Relaxed structures: CdHgS2

In CdHgS2, one Cd atom in 7 was replaced by Al or Ga. All runs used one cell of 28 atoms, in which the atoms and the lattice relaxed.

Al substituting for Cd in CdHgS2 (R3m), 1 in 7, relaxed in PBEsol (Quantum ESPRESSO):
{"group": "R3", "cell": {"a": 10.958, "c": 20.114}, "sites": [["Al", "3a", 0, 0, 0.9996], ["Cd", "9b", 0.0546, 0.242, 0.6659], ["Cd", "9b", 0.1397, 0.7144, 0.0009], ["Hg", "3a", 0, 0, 0.4992], ["Hg", "9b", 0.0492, 0.2328, 0.1679], ["Hg", "9b", 0.1464, 0.7191, 0.5018], ["S", "3a", 0, 0, 0.372], ["S", "3a", 0, 0, 0.8862], ["S", "9b", 0.0423, 0.2369, 0.5406], ["S", "9b", 0.0429, 0.2163, 0.0368], ["S", "9b", 0.1415, 0.7177, 0.8754], ["S", "9b", 0.1487, 0.7196, 0.375]]}

Ga substituting for Cd in CdHgS2 (R3m), 1 in 7, relaxed in PBEsol (Quantum ESPRESSO):
{"group": "R3", "cell": {"a": 10.96, "c": 20.14}, "sites": [["Cd", "9b", 0.0541, 0.2416, 0.6658], ["Cd", "9b", 0.14, 0.7143, 0.0009], ["Ga", "3a", 0, 0, 0.9995], ["Hg", "3a", 0, 0, 0.4994], ["Hg", "9b", 0.049, 0.2331, 0.1678], ["Hg", "9b", 0.1458, 0.7185, 0.5015], ["S", "3a", 0, 0, 0.3724], ["S", "3a", 0, 0, 0.8849], ["S", "9b", 0.0429, 0.2372, 0.5407], ["S", "9b", 0.0434, 0.2186, 0.0375], ["S", "9b", 0.1416, 0.7173, 0.8755], ["S", "9b", 0.1483, 0.7193, 0.3749]]}
